Relaxed structures: NaAgGeS3

In NaAgGeS3, every Na atom was replaced by Li or K. Each began in the structure of NaAgGeS3, and the atoms and the lattice relaxed within its symmetry.

NaAgGeS3 (P21), relaxed in PBE+D3(BJ) (SIESTA):
{"group": "P2_1", "cell": {"a": 7.127, "b": 6.254, "c": 7.235, "beta": 118.31}, "sites": [["Ag", "2a", 0.284, 0.9952, 0.9862], ["Ge", "2a", 0.3513, 0.4695, 0.3397], ["Na", "2a", 0.0335, 0.4442, 0.6987], ["S", "2a", 0.0464, 0.3808, 0.3312], ["S", "2a", 0.3673, 0.8443, 0.351], ["S", "2a", 0.3935, 0.383, 0.0664]]}

LiAgGeS3 (P21), relaxed in PBE (GPAW):
{"group": "P2_1", "cell": {"a": 6.84, "b": 6.377, "c": 6.919, "beta": 119.27}, "sites": [["Ag", "2a", 0.0199, 0.5148, 0.6953], ["Ge", "2a", 0.3385, 0.5367, 0.3376], ["Li", "2a", 0.3186, 0.0123, 0.9923], ["S", "2a", 0.0257, 0.6173, 0.3377], ["S", "2a", 0.3559, 0.166, 0.3468], ["S", "2a", 0.3611, 0.6359, 0.0445]]}

LiAgGeS3 (P21), relaxed in PBE+D3(BJ) (SIESTA):
{"group": "P2_1", "cell": {"a": 6.692, "b": 6.309, "c": 6.83, "beta": 118.93}, "sites": [["Ag", "2a", 0.0293, 0.5171, 0.7028], ["Ge", "2a", 0.3392, 0.5346, 0.337], ["Li", "2a", 0.314, 0.0107, 0.9936], ["S", "2a", 0.0177, 0.617, 0.3348], ["S", "2a", 0.3523, 0.1609, 0.3385], ["S", "2a", 0.3749, 0.6427, 0.0483]]}

KAgGeS3 (P21), relaxed in PBE (GPAW):
{"group": "P2_1", "cell": {"a": 7.139, "b": 6.249, "c": 7.628, "beta": 109.99}, "sites": [["Ag", "2a", 0.1976, 0.4611, 0.9679], ["Ge", "2a", 0.0189, 0.0366, 0.653], ["K", "2a", 0.4368, 0.076, 0.2914], ["S", "2a", 0.042, 0.6643, 0.6463], ["S", "2a", 0.2521, 0.6039, 0.2778], ["S", "2a", 0.3123, 0.1411, 0.8417]]}

KAgGeS3 (P21), relaxed in PBE+D3(BJ) (SIESTA):
{"group": "P2_1", "cell": {"a": 6.844, "b": 5.898, "c": 7.699, "beta": 109.95}, "sites": [["Ag", "2a", 0.0925, 0.4094, 0.9625], ["Ge", "2a", 0.0429, 0.0384, 0.66], ["K", "2a", 0.4876, 0.1124, 0.2899], ["S", "2a", 0.0076, 0.6476, 0.64], ["S", "2a", 0.2259, 0.6371, 0.25], ["S", "2a", 0.3472, 0.1382, 0.8549]]}
